Relaxed structures: WP2

In WP2, one W atom in 12 was replaced by Na, Mg or Cu. All runs used one cell of 36 atoms, in which the atoms and the lattice relaxed.

Na substituting for W in WP2 (Cmc21), 1 in 12, relaxed in r2SCAN:
36
Lattice="-4.7897 5.6346 5.012 -4.7897 -5.6321 5.0092 4.7897 -5.6321 5.0092" pbc="T T T"
P -1.597 -0.795 1.923
P -1.597 -2.259 3.519
P 1.614 -2.223 3.517
P -3.222 3.375 3.499
P -3.128 -4.843 4.447
P -0.065 -4.843 4.447
P 3.193 -4.812 4.428
P -1.597 0.793 4.415
W -3.189 -1.049 5.041
W -0.004 -1.049 5.041
P -3.319 -3.308 5.948
P 0.126 -3.308 5.948
P -4.792 2.237 5.985
P -3.294 -6.496 6.854
P 0.101 -6.496 6.854
P -4.786 -0.764 6.95
P -1.597 -0.766 7
Na -1.597 -4.579 7.409
W -4.802 -4.599 7.52
W 1.609 -4.599 7.52
W -6.386 1.062 7.527
W -3.189 1.067 7.541
P -0.018 -7.856 8.526
P -4.761 -2.257 8.508
P -1.597 -2.245 8.596
P -3.242 -4.911 9.434
P 0.049 -4.911 9.434
W -6.386 -1.077 10.017
W -3.179 -1.035 10.031
W -0.014 -1.035 10.031
W -1.597 -6.669 10.072
P -1.597 -8.973 11.009
P -6.386 -3.388 11.024
P -3.191 -3.395 10.994
P -3.196 -6.396 11.959
W -4.794 -4.565 12.55

Na substituting for W in WP2 (Cmc21), 1 in 12, relaxed in PBEsol:
36
Lattice="-4.7359 5.611 4.9738 -4.7359 -5.6098 4.9725 4.7359 -5.6098 4.9725" pbc="T T T"
P -1.579 -0.811 1.909
P -1.579 -2.277 3.505
P 1.594 -2.243 3.501
P -3.183 3.331 3.477
P -3.097 -4.816 4.417
P -0.06 -4.816 4.417
P 3.157 -4.787 4.399
P -1.579 0.798 4.388
W -3.156 -1.036 4.998
W -0.002 -1.036 4.998
P -3.294 -3.269 5.915
P 0.136 -3.269 5.915
P -4.739 2.256 5.944
P -3.252 -6.477 6.811
P 0.094 -6.477 6.811
P -4.733 -0.77 6.901
P -1.579 -0.776 6.945
Na -1.579 -4.571 7.318
W -4.751 -4.585 7.458
W 1.593 -4.585 7.458
W -6.315 1.056 7.465
W -3.156 1.062 7.481
P -4.71 -2.279 8.449
P -0.016 -7.853 8.473
P -1.579 -2.275 8.532
P -3.191 -4.875 9.355
P 0.034 -4.875 9.355
W -6.315 -1.073 9.936
W -3.145 -1.032 9.946
W -0.013 -1.032 9.946
W -1.579 -6.637 9.99
P -1.579 -8.911 10.936
P -3.154 -3.354 10.916
P -6.315 -3.347 10.948
P -3.16 -6.379 11.873
W -4.737 -4.548 12.454

Na substituting for W in WP2 (Cmc21), 1 in 12, relaxed in HSE06:
36
Lattice="-4.753 5.6096 4.9809 -4.753 -5.6076 4.9787 4.753 -5.6076 4.9787" pbc="T T T"
P -1.584 -0.798 1.912
P -1.584 -2.258 3.497
P 1.601 -2.225 3.5
P -3.2 3.349 3.475
P -3.098 -4.816 4.422
P -0.07 -4.816 4.422
P 3.169 -4.787 4.405
P -1.584 0.799 4.387
W -3.163 -1.039 5.004
W -0.006 -1.039 5.004
P -3.271 -3.28 5.917
P 0.102 -3.28 5.917
P -4.755 2.241 5.947
P -3.27 -6.477 6.814
P 0.102 -6.477 6.814
P -4.747 -0.763 6.91
P -1.584 -0.767 6.963
Na -1.584 -4.581 7.364
W -4.762 -4.584 7.471
W 1.593 -4.584 7.471
W -6.337 1.054 7.476
W -3.167 1.062 7.492
P -0.016 -7.832 8.479
P -4.721 -2.259 8.454
P -1.584 -2.253 8.545
P -3.215 -4.883 9.378
P 0.046 -4.883 9.378
W -6.337 -1.071 9.95
W -1.584 -6.635 10.008
W -3.156 -1.029 9.964
W -0.012 -1.029 9.964
P -1.584 -8.925 10.945
P -3.166 -3.367 10.926
P -6.337 -3.363 10.957
P -3.175 -6.371 11.888
W -4.755 -4.546 12.471

Mg substituting for W in WP2 (Cmc21), 1 in 12, relaxed in r2SCAN:
36
Lattice="-4.7995 5.6168 4.9967 -4.7995 -5.6185 4.9987 4.7995 -5.6185 4.9987" pbc="T T T"
P -1.6 -0.795 1.918
P -1.6 -2.257 3.513
P 1.612 -2.226 3.507
P -3.217 3.363 3.49
P -3.15 -4.829 4.432
P -0.05 -4.829 4.432
P 3.2 -4.807 4.42
P -1.6 0.782 4.406
W -3.199 -1.045 5.024
W -0.001 -1.045 5.024
P -3.279 -3.314 5.96
P 0.08 -3.314 5.96
P -4.804 2.23 5.973
P -3.292 -6.471 6.845
P 0.092 -6.471 6.845
P -4.797 -0.77 6.928
P -1.6 -0.769 6.968
Mg -1.6 -4.53 7.405
W -4.813 -4.587 7.496
W 1.614 -4.587 7.496
W -6.399 1.051 7.506
W -3.194 1.053 7.52
P -0.012 -7.844 8.506
P -4.782 -2.256 8.488
P -1.6 -2.246 8.557
P -3.244 -4.892 9.405
P 0.044 -4.892 9.405
W -1.6 -6.658 10.033
W -6.399 -1.065 10.006
W -3.187 -1.041 10.002
W -0.013 -1.041 10.002
P -1.6 -8.956 10.987
P -6.399 -3.381 10.999
P -3.195 -3.389 10.972
P -3.202 -6.388 11.927
W -4.805 -4.565 12.519

Mg substituting for W in WP2 (Cmc21), 1 in 12, relaxed in PBEsol:
36
Lattice="-4.7458 5.5962 4.9591 -4.7458 -5.598 4.9611 4.7458 -5.598 4.9611" pbc="T T T"
P -1.582 -0.808 1.902
P -1.582 -2.275 3.495
P 1.592 -2.246 3.491
P -3.179 3.322 3.468
P -3.117 -4.803 4.402
P -0.046 -4.803 4.402
P 3.164 -4.782 4.39
P -1.582 0.79 4.376
W -3.163 -1.033 4.98
W -0.001 -1.033 4.98
P -3.246 -3.275 5.925
P 0.082 -3.275 5.925
P -4.751 2.251 5.933
P -3.256 -6.456 6.801
P 0.092 -6.456 6.801
P -4.744 -0.774 6.878
P -1.582 -0.776 6.915
Mg -1.582 -4.543 7.326
W -4.761 -4.572 7.433
W 1.597 -4.572 7.433
W -6.328 1.046 7.444
W -3.162 1.05 7.46
P -4.73 -2.276 8.429
P -0.01 -7.844 8.452
P -1.582 -2.275 8.492
P -3.2 -4.858 9.33
P 0.037 -4.858 9.33
W -1.582 -6.625 9.948
W -6.328 -1.058 9.926
W -3.153 -1.036 9.915
W -0.011 -1.036 9.915
P -1.582 -8.894 10.911
P -6.328 -3.34 10.922
P -3.159 -3.347 10.894
P -3.166 -6.372 11.839
W -4.748 -4.548 12.421

Mg substituting for W in WP2 (Cmc21), 1 in 12, relaxed in HSE06:
36
Lattice="-4.7656 5.5917 4.9635 -4.7656 -5.5956 4.9679 4.7656 -5.5956 4.9679" pbc="T T T"
P -1.589 -0.798 1.908
P -1.589 -2.257 3.493
P 1.6 -2.228 3.49
P -3.197 3.337 3.466
P -3.125 -4.799 4.407
P -0.052 -4.799 4.407
P 3.177 -4.783 4.399
P -1.589 0.783 4.381
W -3.176 -1.036 4.989
W -0.001 -1.036 4.989
P -3.258 -3.287 5.926
P 0.081 -3.287 5.926
P -4.77 2.231 5.933
P -3.274 -6.457 6.805
P 0.097 -6.457 6.805
P -4.761 -0.77 6.887
P -1.589 -0.773 6.93
Mg -1.589 -4.526 7.341
W -4.776 -4.574 7.446
W 1.599 -4.573 7.446
W -6.354 1.043 7.456
W -3.173 1.045 7.47
P -4.746 -2.258 8.433
P -0.011 -7.824 8.458
P -1.589 -2.256 8.505
P -3.22 -4.868 9.346
P 0.043 -4.868 9.346
W -6.354 -1.057 9.941
W -3.165 -1.037 9.933
W -0.012 -1.037 9.933
W -1.589 -6.626 9.967
P -1.589 -8.908 10.922
P -6.354 -3.358 10.93
P -3.172 -3.365 10.901
P -3.181 -6.366 11.855
W -4.769 -4.551 12.438

Cu substituting for W in WP2 (Cmc21), 1 in 12, relaxed in r2SCAN:
36
Lattice="-4.7494 5.6359 5.0153 -4.7494 -5.6109 4.9873 4.7494 -5.6109 4.9873" pbc="T T T"
P -1.583 -0.791 1.917
P -1.583 -2.261 3.49
P 1.605 -2.231 3.5
P -3.196 3.353 3.493
P -3.091 -4.843 4.417
P -0.076 -4.843 4.417
P 3.166 -4.809 4.414
P -1.583 0.782 4.399
W -3.162 -1.054 5.012
W -0.004 -1.054 5.012
W -4.747 4.59 5.03
P -3.149 -3.336 5.974
P -0.018 -3.336 5.974
P -4.757 2.242 5.965
P -3.203 -6.44 6.838
P 0.037 -6.44 6.838
P -4.738 -0.762 6.932
P -1.583 -0.737 6.956
W -4.731 -4.583 7.493
W 1.565 -4.583 7.493
Cu -1.583 -4.172 7.522
W -6.333 1.062 7.501
W -3.169 1.081 7.524
P -0.022 -7.842 8.488
P -4.719 -2.258 8.481
P -1.583 -2.181 8.573
P -3.153 -4.881 9.379
P -0.013 -4.881 9.379
W -1.583 -6.668 10.043
W -6.333 -1.074 9.982
W -3.169 -1.021 10.017
P -1.583 -8.958 10.978
P -6.333 -3.372 10.982
P -3.159 -3.369 10.952
P -3.177 -6.373 11.919
W -4.746 -4.53 12.511

Cu substituting for W in WP2 (Cmc21), 1 in 12, relaxed in PBEsol:
36
Lattice="-4.6963 5.609 4.977 -4.6963 -5.5879 4.9534 4.6963 -5.5879 4.9534" pbc="T T T"
P -1.565 -0.805 1.902
P -1.565 -2.279 3.473
P 1.586 -2.246 3.48
P -3.159 3.308 3.471
P -3.064 -4.812 4.384
P -0.067 -4.812 4.384
P 3.131 -4.782 4.387
P -1.565 0.787 4.37
W -3.127 -1.045 4.971
W -0.003 -1.045 4.971
W -4.691 4.571 4.983
P -3.112 -3.3 5.94
P -0.019 -3.3 5.94
P -4.704 2.262 5.926
P -3.152 -6.406 6.8
P 0.021 -6.406 6.8
P -4.685 -0.77 6.884
P -1.565 -0.751 6.906
W -4.681 -4.567 7.434
W 1.55 -4.567 7.434
W -6.262 1.054 7.438
Cu -1.565 -4.22 7.468
W -3.135 1.074 7.464
P -0.021 -7.834 8.434
P -4.668 -2.28 8.424
P -1.565 -2.212 8.513
P -3.114 -4.847 9.311
P -0.017 -4.847 9.311
W -6.262 -1.068 9.902
W -3.136 -1.017 9.937
W -1.565 -6.635 9.965
P -1.565 -8.895 10.91
P -6.262 -3.331 10.908
P -3.123 -3.326 10.88
P -3.142 -6.358 11.837
W -4.692 -4.513 12.417

Cu substituting for W in WP2 (Cmc21), 1 in 12, relaxed in HSE06:
36
Lattice="-4.7179 5.6067 4.984 -4.7179 -5.5855 4.9603 4.7179 -5.5855 4.9603" pbc="T T T"
P -1.573 -0.791 1.906
P -1.573 -2.258 3.469
P 1.595 -2.227 3.484
P -3.179 3.328 3.472
P -3.069 -4.814 4.391
P -0.076 -4.814 4.391
P 3.145 -4.78 4.392
P -1.573 0.787 4.373
W -3.138 -1.045 4.982
W -0.007 -1.045 4.982
W -4.715 4.573 4.994
P -3.118 -3.308 5.935
P -0.027 -3.308 5.935
P -4.725 2.246 5.932
P -3.184 -6.415 6.803
P 0.039 -6.415 6.803
P -4.704 -0.763 6.895
P -1.573 -0.746 6.927
W -4.696 -4.564 7.448
W 1.551 -4.564 7.448
Cu -1.573 -4.233 7.46
W -6.291 1.051 7.452
W -3.149 1.072 7.477
P -0.022 -7.812 8.445
P -4.685 -2.258 8.433
P -1.573 -2.199 8.531
P -3.142 -4.856 9.337
P -0.003 -4.856 9.337
W -6.291 -1.065 9.92
W -1.573 -6.629 9.985
W -3.148 -1.013 9.954
P -1.573 -8.906 10.919
P -6.291 -3.349 10.92
P -3.138 -3.34 10.892
P -3.159 -6.349 11.855
W -4.714 -4.514 12.437

Cu substituting for W in WP2 (Cmc21), 1 in 12, relaxed in HSE12s:
36
Lattice="-4.7151 5.5957 4.9747 -4.7151 -5.5755 4.9521 4.7151 -5.5755 4.9521" pbc="T T T"
P -1.572 -0.787 1.903
P -1.572 -2.251 3.463
P 1.593 -2.221 3.478
P -3.177 3.326 3.466
P -3.069 -4.806 4.383
P -0.074 -4.806 4.383
P 3.143 -4.771 4.384
P -1.572 0.785 4.366
W -3.135 -1.042 4.974
W -0.008 -1.042 4.974
W -4.714 4.565 4.986
P -3.121 -3.304 5.922
P -0.022 -3.304 5.922
P -4.723 2.24 5.922
P -3.185 -6.404 6.792
P 0.041 -6.404 6.792
P -4.702 -0.761 6.882
P -1.572 -0.747 6.916
W -4.692 -4.556 7.437
W 1.549 -4.556 7.437
Cu -1.572 -4.243 7.435
W -6.287 1.049 7.441
W -3.146 1.068 7.464
P -0.021 -7.796 8.43
P -4.682 -2.25 8.418
P -1.572 -2.196 8.515
P -3.145 -4.849 9.324
P 0.001 -4.849 9.324
W -6.287 -1.062 9.905
W -3.145 -1.01 9.938
W -1.572 -6.615 9.967
P -1.572 -8.891 10.9
P -6.287 -3.345 10.901
P -3.136 -3.335 10.874
P -3.157 -6.337 11.834
W -4.712 -4.507 12.416
